Relaxed structures: V2O5

In V2O5, one O atom in 20 (site 2 of 4) was replaced by N or Cl. All runs used one cell of 28 atoms, in which the atoms and the lattice relaxed.

V2O5 (Pnma), relaxed in PBE (VASP):
{"group": "Pnma", "cell": {"a": 8.622, "b": 6.505, "c": 7.735}, "sites": [["O", "4c", 0.0464, 0.25, 0.5123], ["O", "4c", 0.1469, 0.75, 0.1276], ["O", "4c", 0.2278, 0.25, 0.9481], ["O", "8d", 0.1358, 0.5313, 0.7249], ["V", "4c", 0.1233, 0.75, 0.5985], ["V", "4c", 0.1854, 0.25, 0.7131]]}

N substituting for O (site 2 of 4) in V2O5 (Pnma), 1 in 20, spin-polarized, relaxed in PBE (VASP):
28
Lattice="0 6.541 0 0.048 0 7.85 8.1066 0 0.0549" pbc="T T T"
O 3.692 4.906 0.168
O 6.418 4.906 0.301
V 2.989 1.635 0.818
N 1.041 4.906 1.381
O 2.858 0.202 1.817
O 2.858 3.069 1.817
V 2.639 4.906 1.88
O 7.125 0.222 2.126
O 7.125 3.048 2.126
V 6.775 4.906 2.119
O 5.273 4.906 2.681
V 7.176 1.635 3.115
O 2.359 4.906 3.739
O 7.751 4.906 3.876
O 0.484 1.635 3.994
O 5.851 1.635 4.249
V 1.015 4.906 4.81
O 2.979 1.635 5.146
V 1.472 1.635 5.672
O 1.052 3.452 5.772
O 1.052 6.36 5.772
V 5.541 1.635 6.068
O 5.135 3.461 6.085
O 5.135 6.35 6.085
O 7.025 1.635 6.65
V 5.111 4.906 7.056
O 1.756 1.635 7.54
O 4.476 1.635 7.804

Cl substituting for O (site 2 of 4) in V2O5 (Pnma), 1 in 20, spin-polarized, relaxed in PBE (VASP):
28
Lattice="0 6.5143 0 -0.191 0 7.8658 8.3601 0 -0.2137" pbc="T T T"
O 3.806 4.886 -0.035
O 6.473 4.886 0.223
V 3.268 1.629 0.733
Cl 0.987 4.886 0.853
O 3.196 0.197 1.742
O 3.196 3.06 1.742
V 2.984 4.886 1.82
O 6.997 0.211 2.01
O 6.997 3.046 2.01
V 6.649 4.886 2.051
O 5.082 4.886 2.522
V 7.154 1.629 2.987
O 2.224 4.886 3.532
O 7.785 4.886 3.619
O 0.272 1.629 4.02
O 5.89 1.629 4.172
V 0.927 4.886 4.667
O 2.908 1.629 5.001
V 1.439 1.629 5.617
O 1.021 3.455 5.646
O 1.021 6.317 5.646
O 5.105 3.435 5.948
O 5.105 6.337 5.948
V 5.568 1.629 5.988
O 7.042 1.629 6.589
V 5.006 4.886 6.906
O 1.776 1.629 7.464
O 4.491 1.629 7.706
